BaSrHfSe4 (Pm)

BaSrHfSe4 was modelled from Ba2HfSe4 (P21/m) by replacing 50% of the Ba by Sr in an ordered pattern.

Method
HSE06: hybrid DFT (VASP), gave the structure
G0W0@PBE: many-body GW (VASP), at the HSE06 geometry
r2SCAN: meta-GGA DFT (VASP), relaxed for itself

Computing times, on virtual CPUs of a shared Intel Xeon server
Method | k-points | One run
HSE06 (VASP) | 2×2×2 | not given
r2SCAN (VASP) | 4×4×3 | not given
GLLB-SC (GPAW) | 4×4×3 | 7 min on 2 CPUs
SOGGA11-X (VASP) | 2×2×2 | not given
G0W0@PBE (VASP) | 2×2×2 | not given
evGW@r2SCAN (VASP) | 2×1×1 | not given
One run is the wall time to compute the 14-atom cell from scratch, at fixed geometry with those k-points, plus any analysis of its bands, orbitals and charges, which differs between methods. Semilocal runs correct the energies, forces and stresses of HSE06 (VASP) for a coarse k-mesh, and a single run's time leaves them out.

A machine-learned potential finds that this structure, once disturbed, distorts and gains at least 10 meV per atom. The G0W0@PBE gap is rough, as its basis and k-mesh aren't fully converged. The HSE06 k-mesh is coarse, which can put its gap about 0.05 eV off.

Structure
The crystal is monoclinic, Pm (No. 6), with a = 7.382 Å, b = 7.281 Å, c = 8.909 Å, β = 108.2°. Its sites are Se 1b (0.557, 1/2, 0.369), 1a (0.434, 0, 0.620), 1b (0.574, 1/2, 0.914), 1a (0.419, 0, 0.091), 2c (0.005, 0.257, 0.742), 2c (0.996, 0.243, 0.261); Sr 1b (0.215, 1/2, 0.049), 1a (0.741, 0, 0.434); Ba 1a (0.791, 0, 0.950), 1b (0.263, 1/2, 0.565); Hf 1b (0.762, 1/2, 0.197), 1a (0.240, 0, 0.804).

Properties
Property | HSE06 | G0W0@PBE | r2SCAN
Band gap (eV) | 2.98 | 3.27 | 2.52
Formation energy (eV/atom) | −1.880 | n/a | −1.953
Volume per atom (Å³) | 32.49 | n/a | 32.46
Harmonic-mean electron mass (m_e) | n/a | n/a | 0.638

evGW@r2SCAN tends to overestimate gaps. The self-consistent evGW@r2SCAN in the program VASP gives a band gap of 3.57 eV. SOGGA11-X typically makes a semiconductor's gap 1.6 eV too wide. The hybrid SOGGA11-X in the program VASP disagrees on the band gap, giving 4.71 eV.

Stability
At 0 K, the machine-learned potential MACE-MPA-0+D3(BJ) finds it unstable, with imaginary vibration at the zone centre (down to 43i cm⁻¹).